Orthorhombic Nb2Rh3 from first principles

Nb2Rh3 was built from V2Rh3 (Immm) by replacing V by Nb.

We optimised the atoms and lattice with plane-wave PBEsol in VASP, keeping the symmetry. We then ran TASK (VASP) on the result. For comparison we relaxed it with the machine-learned potential PET-MAD-S 1.6 and r2SCAN (VASP).

Computing times, on virtual CPUs of a shared Intel Xeon server
Method | k-points | One run
PBEsol (VASP) | 12×12×12 | 3.5 min on 2 CPUs
r2SCAN (VASP) | 12×12×12 | 3.5 min on 4 CPUs
TASK (VASP) | 12×12×12 | 4.9 min on 2 CPUs
PET-MAD-S 1.6 | n/a | under 1 s on 1 CPU
One run is the wall time to compute the 5-atom cell from scratch, at fixed geometry with those k-points, plus any analysis of its bands, orbitals and charges, which differs between methods.

TASK is a meta-GGA for band gaps, whose exchange depends strongly on the kinetic energy density, with LDA correlation. The density of states is a broadened average over interpolated bands, and can be 20% or more from the value at the Fermi level itself.

The crystal is orthorhombic (Immm). Its primitive cell in fractional coordinates:
a, b, c = 2.819, 3.758, 7.48 Å; α, β, γ = 104.55°, 100.86°, 90°
Nb 0.607 0.607 0.2141
Nb 0.393 0.393 0.7859
Rh 0 0 0
Rh 0.8013 0.8013 0.6026
Rh 0.1987 0.1987 0.3974

Formation energy (eV/atom): PBEsol gives −0.418, PET-MAD-S 1.6 gives −0.467, r2SCAN gives −0.456
Volume per atom (Å³): PBEsol gives 15.05, PET-MAD-S 1.6 gives 15.43, r2SCAN gives 15.38
Bulk modulus (GPa): PET-MAD-S 1.6 gives 206
Density of states at E_F (states/eV per atom): PBEsol gives 0.90, r2SCAN gives 0.85, TASK gives 0.79

It has no band gap in PBEsol, and the states at the Fermi level are mainly Rh d and Nb d.

At 0 K, PET-MAD-S 1.6 finds it unstable, with imaginary vibration in a supercell of 40 atoms (down to 43i cm⁻¹).